Relaxed structures: Mg2GeSe4

Biaxial strain was applied to Mg2GeSe4 in the (001) plane. Positive strain is tensile. The atoms and the rest of the lattice relaxed, so that the only stress is the imposed one.

Mg2GeSe4 (Fd-3m), relaxed in mBEEF (VASP):
{"group": "Fd-3m", "origin": 2, "cell": {"a": 10.896}, "sites": [["Ge", "8a", 0.125, 0.125, 0.125], ["Mg", "16d", 0, 0, 0.5], ["Se", "32e", 0.0032, 0.0032, 0.7468]]}

Mg2GeSe4 (Fd-3m), -0.75% biaxial strain in the (001) plane, relaxed in r2SCAN (VASP):
{"group": "I4_1/amd", "origin": 2, "cell": {"a": 7.636, "c": 10.968}, "sites": [["Ge", "4b", 0, 0.25, 0.375], ["Mg", "8c", 0, 0, 0], ["Se", "16h", 0, 0.0045, 0.7544]]}

Mg2GeSe4 (Fd-3m), -0.75% biaxial strain in the (001) plane, relaxed in PBEsol (Quantum ESPRESSO):
{"group": "I4_1/amd", "origin": 2, "cell": {"a": 7.619, "c": 10.953}, "sites": [["Ge", "4b", 0, 0.25, 0.375], ["Mg", "8c", 0, 0, 0], ["Se", "16h", 0, 0.0051, 0.7552]]}

Mg2GeSe4 (Fd-3m), -0.75% biaxial strain in the (001) plane, relaxed in mBEEF (VASP):
{"group": "I4_1/amd", "origin": 2, "cell": {"a": 7.647, "c": 10.988}, "sites": [["Ge", "4b", 0, 0.25, 0.375], ["Mg", "8c", 0, 0, 0], ["Se", "16h", 0, 0.0051, 0.7544]]}

Mg2GeSe4 (Fd-3m), -0.75% biaxial strain in the (001) plane, relaxed in HSE06 (VASP):
{"group": "I4_1/amd", "origin": 2, "cell": {"a": 7.616, "c": 10.953}, "sites": [["Ge", "4b", 0, 0.25, 0.375], ["Mg", "8c", 0, 0, 0], ["Se", "16h", 0, 0.0031, 0.7535]]}

Mg2GeSe4 (Fd-3m), +0.75% biaxial strain in the (001) plane, relaxed in r2SCAN (VASP):
{"group": "I4_1/amd", "origin": 2, "cell": {"a": 7.751, "c": 10.791}, "sites": [["Ge", "4b", 0, 0.25, 0.375], ["Mg", "8c", 0, 0, 0], ["Se", "16h", 0, 0.0072, 0.7515]]}

Mg2GeSe4 (Fd-3m), +0.75% biaxial strain in the (001) plane, relaxed in PBEsol (Quantum ESPRESSO):
{"group": "I4_1/amd", "origin": 2, "cell": {"a": 7.734, "c": 10.757}, "sites": [["Ge", "4b", 0, 0.25, 0.375], ["Mg", "8c", 0, 0, 0], ["Se", "16h", 0, 0.0085, 0.7517]]}

Mg2GeSe4 (Fd-3m), +0.75% biaxial strain in the (001) plane, relaxed in mBEEF (VASP):
{"group": "I4_1/amd", "origin": 2, "cell": {"a": 7.763, "c": 10.816}, "sites": [["Ge", "4b", 0, 0.25, 0.375], ["Mg", "8c", 0, 0, 0], ["Se", "16h", 0, 0.0075, 0.7521]]}

Mg2GeSe4 (Fd-3m), +0.75% biaxial strain in the (001) plane, relaxed in HSE06 (VASP):
{"group": "I4_1/amd", "origin": 2, "cell": {"a": 7.731, "c": 10.743}, "sites": [["Ge", "4b", 0, 0.25, 0.375], ["Mg", "8c", 0, 0, 0], ["Se", "16h", 0, 0.0054, 0.7504]]}

Mg2GeSe4 (Fd-3m), +1.5% biaxial strain in the (001) plane, relaxed in r2SCAN (VASP):
{"group": "I4_1/amd", "origin": 2, "cell": {"a": 7.809, "c": 10.704}, "sites": [["Ge", "4b", 0, 0.25, 0.375], ["Mg", "8c", 0, 0, 0], ["Se", "16h", 0, 0.0083, 0.7501]]}

Mg2GeSe4 (Fd-3m), +1.5% biaxial strain in the (001) plane, relaxed in PBEsol (Quantum ESPRESSO):
{"group": "I4_1/amd", "origin": 2, "cell": {"a": 7.791, "c": 10.659}, "sites": [["Ge", "4b", 0, 0.25, 0.375], ["Mg", "8c", 0, 0, 0], ["Se", "16h", 0, 0.01, 0.7499]]}

Mg2GeSe4 (Fd-3m), +1.5% biaxial strain in the (001) plane, relaxed in mBEEF (VASP):
{"group": "I4_1/amd", "origin": 2, "cell": {"a": 7.82, "c": 10.718}, "sites": [["Ge", "4b", 0, 0.25, 0.375], ["Mg", "8c", 0, 0, 0], ["Se", "16h", 0, 0.0088, 0.7508]]}

Mg2GeSe4 (Fd-3m), +1.5% biaxial strain in the (001) plane, relaxed in HSE06 (VASP):
{"group": "I4_1/amd", "origin": 2, "cell": {"a": 7.789, "c": 10.636}, "sites": [["Ge", "4b", 0, 0.25, 0.375], ["Mg", "8c", 0, 0, 0], ["Se", "16h", 0, 0.0071, 0.749]]}

Mg2GeSe4 (Fd-3m), +1.5% biaxial strain in the (001) plane, other dimensions held, relaxed in r2SCAN (VASP):
{"group": "I4_1/amd", "origin": 2, "cell": {"a": 7.809, "c": 10.88}, "sites": [["Ge", "4b", 0, 0.25, 0.375], ["Mg", "8c", 0, 0, 0], ["Se", "16h", 0, 0.0067, 0.7516]]}

Mg2GeSe4 (Fd-3m), +1.5% biaxial strain in the (001) plane, other dimensions held, relaxed in PBEsol (Quantum ESPRESSO):
{"group": "I4_1/amd", "origin": 2, "cell": {"a": 7.791, "c": 10.856}, "sites": [["Ge", "4b", 0, 0.25, 0.375], ["Mg", "8c", 0, 0, 0], ["Se", "16h", 0, 0.008, 0.7519]]}

Mg2GeSe4 (Fd-3m), +1.5% biaxial strain in the (001) plane, other dimensions held, relaxed in mBEEF (VASP):
{"group": "I4_1/amd", "origin": 2, "cell": {"a": 7.82, "c": 10.896}, "sites": [["Ge", "4b", 0, 0.25, 0.375], ["Mg", "8c", 0, 0, 0], ["Se", "16h", 0, 0.0074, 0.7522]]}

Mg2GeSe4 (Fd-3m), +1.5% biaxial strain in the (001) plane, other dimensions held, relaxed in HSE06 (VASP):
{"group": "I4_1/amd", "origin": 2, "cell": {"a": 7.789, "c": 10.852}, "sites": [["Ge", "4b", 0, 0.25, 0.375], ["Mg", "8c", 0, 0, 0], ["Se", "16h", 0, 0.0048, 0.7505]]}

Mg2GeSe4 (Fd-3m), +1.5% biaxial strain in the (001) plane, other dimensions held, relaxed in LC-ωPBE (VASP):
{"group": "I4_1/amd", "origin": 2, "cell": {"a": 7.699, "c": 10.727}, "sites": [["Ge", "4b", 0, 0.25, 0.375], ["Mg", "8c", 0, 0, 0], ["Se", "16h", 0, 0.0029, 0.75]]}
